Relaxed structures: Na2NiVF7

One point defect at a time was put into Na2NiVF7: F vacancy (next to 1 V); Na vacancy (site 1 of 2); Ni vacancy. The perfect cell has 44 atoms. Its lattice was held, and the atoms relaxed.

Na2NiVF7 (Imma), spin-polarized, not the ground state, relaxed in r2SCAN:
{"group": "Imma", "cell": {"a": 7.207, "b": 10.267, "c": 7.404}, "sites": [["F", "4e", 0, 0.25, 0.1475], ["F", "8h", 0, 0.0911, 0.7297], ["F", "16j", 0.2029, 0.1159, 0.4377], ["Na", "4a", 0, 0, 0], ["Na", "4d", 0.25, 0.25, 0.75], ["Ni", "4c", 0.25, 0.25, 0.25], ["V", "4b", 0, 0, 0.5]]}

Na2NiVF7 (Imma), spin-polarized, not the ground state, relaxed in PBEsol:
{"group": "Imma", "cell": {"a": 7.206, "b": 10.229, "c": 7.404}, "sites": [["F", "4e", 0, 0.25, 0.147], ["F", "8h", 0, 0.0922, 0.7283], ["F", "16j", 0.203, 0.1157, 0.4372], ["Na", "4a", 0, 0, 0], ["Na", "4d", 0.25, 0.25, 0.75], ["Ni", "4c", 0.25, 0.25, 0.25], ["V", "4b", 0, 0, 0.5]]}

A neutral F vacancy (next to 1 V) in Na2NiVF7 (Imma), 44-atom cell, spin-polarized, not the ground state, relaxed in r2SCAN:
43
Lattice="7.2071 0 0 0 0 -7.4042 0 10.2673 0" pbc="T T T"
V 3.604 0.109 -7.354
Na 0 10.048 -7.288
F 2.137 6.459 -7.05
F 5.07 6.459 -7.05
F 2.162 9.306 -6.62
F 5.045 9.306 -6.62
F 0 7.969 -6.192
F 3.604 1.192 -5.717
F 3.604 4.333 -5.741
F 0 4.024 -5.466
Ni 1.806 7.725 -5.495
Ni 5.401 7.725 -5.495
Na 1.977 2.784 -5.345
Na 5.23 2.784 -5.345
F 3.604 7.534 -4.779
F 1.435 6.21 -4.311
F 5.772 6.21 -4.311
F 1.544 8.906 -3.876
F 5.663 8.906 -3.876
V 0 5.04 -3.763
Na 3.604 5.385 -3.834
Na 3.604 0.007 -3.666
F 1.356 1.257 -3.506
F 5.851 1.257 -3.506
V 0 10.09 -3.433
F 1.575 3.926 -3.327
F 5.632 3.926 -3.327
F 3.604 2.265 -2.682
F 0 5.98 -2.071
Ni 1.811 2.536 -1.954
Ni 5.396 2.536 -1.954
Na 1.795 7.612 -1.861
Na 5.412 7.612 -1.861
F 3.604 6.132 -1.801
F 0 9.04 -1.762
F 3.604 9.294 -1.548
F 0 2.747 -1.257
F 2.052 1.156 -0.56
F 5.155 1.156 -0.56
F 2.211 3.946 -0.553
F 4.996 3.946 -0.553
Na 0 4.875 -0.146
V 3.604 5.223 -0.084

A neutral F vacancy (next to 1 V) in Na2NiVF7 (Imma), 44-atom cell, spin-polarized, not the ground state, relaxed in PBEsol:
43
Lattice="7.2061 0 0 0 0 -7.4041 0 10.2287 0" pbc="T T T"
V 3.603 0.107 -7.344
Na 0 10.047 -7.297
F 2.158 6.446 -7.049
F 5.048 6.446 -7.049
F 2.147 9.275 -6.624
F 5.059 9.275 -6.624
F 0 7.903 -6.225
F 3.603 1.172 -5.71
F 3.603 4.307 -5.735
F 0 4.016 -5.467
Ni 1.804 7.697 -5.497
Ni 5.402 7.697 -5.497
Na 1.97 2.777 -5.393
Na 5.236 2.777 -5.393
F 3.603 7.58 -4.743
F 1.444 6.18 -4.315
F 5.762 6.18 -4.315
F 1.495 8.874 -3.863
F 5.711 8.874 -3.863
V 0 5.022 -3.773
Na 3.603 5.356 -3.825
Na 3.603 10.222 -3.672
F 1.322 1.226 -3.545
F 5.884 1.226 -3.545
V 0 10.06 -3.443
F 1.552 3.901 -3.328
F 5.654 3.901 -3.328
F 3.603 2.241 -2.691
F 0 5.966 -2.089
Ni 1.812 2.521 -1.945
Ni 5.395 2.521 -1.945
F 3.603 6.119 -1.793
Na 1.803 7.578 -1.828
Na 5.403 7.578 -1.828
F 0 9.039 -1.794
F 3.603 9.265 -1.539
F 0 2.701 -1.222
F 2.059 1.154 -0.538
F 5.147 1.154 -0.538
F 2.212 3.941 -0.527
F 4.994 3.941 -0.527
Na 0 4.849 -0.16
V 3.603 5.203 -0.075

A neutral Na vacancy (site 1 of 2) in Na2NiVF7 (Imma), 44-atom cell, spin-polarized, not the ground state, relaxed in r2SCAN:
{"group": "P2/m", "cell": {"a": 7.404, "b": 7.207, "c": 10.267, "beta": 90.0}, "sites": [["F", "2m", 0.1447, 0, 0.2644], ["F", "2m", 0.2721, 0, 0.5914], ["F", "2m", 0.2857, 0, 0.9048], ["F", "2n", 0.2277, 0.5, 0.5891], ["F", "2n", 0.2338, 0.5, 0.909], ["F", "2n", 0.3507, 0.5, 0.2487], ["F", "4o", 0.0587, 0.3112, 0.1205], ["F", "4o", 0.0613, 0.3, 0.3842], ["F", "4o", 0.4261, 0.1984, 0.1111], ["F", "4o", 0.4337, 0.1999, 0.3856], ["Na", "1c", 0, 0, 0.5], ["Na", "1e", 0.5, 0.5, 0], ["Na", "1h", 0.5, 0.5, 0.5], ["Na", "4o", 0.2176, 0.2451, 0.7601], ["Ni", "4o", 0.2482, 0.2487, 0.25], ["V", "1b", 0, 0.5, 0], ["V", "1d", 0.5, 0, 0], ["V", "1f", 0, 0.5, 0.5], ["V", "1g", 0.5, 0, 0.5]]}

A neutral Na vacancy (site 1 of 2) in Na2NiVF7 (Imma), 44-atom cell, spin-polarized, not the ground state, relaxed in PBEsol:
{"group": "P2/m", "cell": {"a": 7.404, "b": 7.206, "c": 10.229, "beta": 90.0}, "sites": [["F", "2m", 0.1449, 0, 0.2643], ["F", "2m", 0.2742, 0, 0.5923], ["F", "2m", 0.2853, 0, 0.9052], ["F", "2n", 0.2256, 0.5, 0.5895], ["F", "2n", 0.2311, 0.5, 0.9084], ["F", "2n", 0.3517, 0.5, 0.2506], ["F", "4o", 0.0604, 0.3108, 0.1203], ["F", "4o", 0.0617, 0.2996, 0.3847], ["F", "4o", 0.4272, 0.1999, 0.1124], ["F", "4o", 0.4327, 0.2003, 0.3863], ["Na", "1c", 0, 0, 0.5], ["Na", "1e", 0.5, 0.5, 0], ["Na", "1h", 0.5, 0.5, 0.5], ["Na", "4o", 0.219, 0.244, 0.762], ["Ni", "4o", 0.2486, 0.2489, 0.2502], ["V", "1b", 0, 0.5, 0], ["V", "1d", 0.5, 0, 0], ["V", "1f", 0, 0.5, 0.5], ["V", "1g", 0.5, 0, 0.5]]}

A neutral Ni vacancy in Na2NiVF7 (Imma), 44-atom cell, spin-polarized, not the ground state, relaxed in r2SCAN:
43
Lattice="7.2071 0 0 0 0 -7.4042 0 10.2673 0" pbc="T T T"
F 2.142 6.38 -6.976
F 4.906 9.048 -6.965
F 4.933 6.286 -6.904
F 2.104 9.109 -6.924
F 7.177 7.688 -6.32
F 3.671 0.866 -5.754
F 3.569 4.275 -5.716
Ni 1.788 7.703 -5.559
Ni 5.4 7.711 -5.561
F 0.119 0.866 -5.393
F 7.157 4.294 -5.382
Na 5.322 2.612 -5.184
Na 2.005 2.528 -4.832
F 3.616 7.751 -4.815
F 1.514 6.33 -4.156
F 5.873 6.389 -4.163
F 5.838 9.143 -4.243
F 1.456 8.971 -4.089
V 0.047 5.173 -3.691
V 0.078 10.248 -3.702
Na 3.649 0.118 -3.621
Na 3.54 4.937 -3.561
F 5.883 1.22 -3.3
F 3.769 2.552 -3.279
F 1.437 1.046 -3.181
F 1.342 4.005 -3.219
F 5.778 4.051 -3.204
Ni 5.315 2.572 -1.966
F 0.022 6.082 -1.987
F 7.155 9.348 -2
Na 1.77 7.703 -1.828
F 3.613 6.106 -1.675
F 3.547 9.27 -1.69
Na 5.458 7.689 -1.571
F 6.977 2.587 -0.996
F 4.941 1.091 -0.687
F 2.288 1.16 -0.554
F 4.877 3.933 -0.571
F 2.228 4.039 -0.566
Na 0.094 0.545 -0.238
Na 0.03 4.631 -0.215
V 3.527 0.006 -0.052
V 3.512 5.124 -0.023

A neutral Ni vacancy in Na2NiVF7 (Imma), 44-atom cell, spin-polarized, not the ground state, relaxed in PBEsol:
43
Lattice="7.2061 0 0 0 0 -7.4041 0 10.2287 0" pbc="T T T"
F 2.126 6.338 -6.954
F 4.924 9.014 -6.959
F 4.94 6.262 -6.899
F 2.104 9.047 -6.942
F 7.178 7.655 -6.326
F 3.66 0.861 -5.757
F 3.591 4.246 -5.716
Ni 1.79 7.676 -5.56
Ni 5.4 7.676 -5.568
F 0.074 0.885 -5.391
F 7.174 4.27 -5.368
Na 5.337 2.585 -5.205
Na 1.995 2.545 -4.861
F 3.618 7.704 -4.813
F 5.844 9.09 -4.252
F 1.501 6.332 -4.152
F 5.857 6.351 -4.173
F 1.476 8.979 -4.133
V 0.052 5.162 -3.693
V 0.074 10.21 -3.716
Na 3.629 0.134 -3.606
Na 3.57 4.935 -3.557
F 5.868 1.187 -3.275
F 3.785 2.55 -3.271
F 1.414 1.065 -3.197
F 1.362 4.022 -3.207
F 5.803 4.026 -3.2
Ni 5.319 2.56 -1.962
F 0.01 6.072 -2
F 7.174 9.297 -2.028
F 3.6 6.094 -1.656
Na 1.765 7.676 -1.749
F 3.563 9.224 -1.686
Na 5.437 7.666 -1.609
F 6.963 2.575 -0.975
F 4.933 1.102 -0.675
F 2.278 1.128 -0.57
F 4.879 3.924 -0.587
F 2.228 4.012 -0.547
Na 0.077 0.519 -0.242
Na 0.029 4.631 -0.212
V 3.513 5.101 -0.014
V 3.53 10.227 -0.047
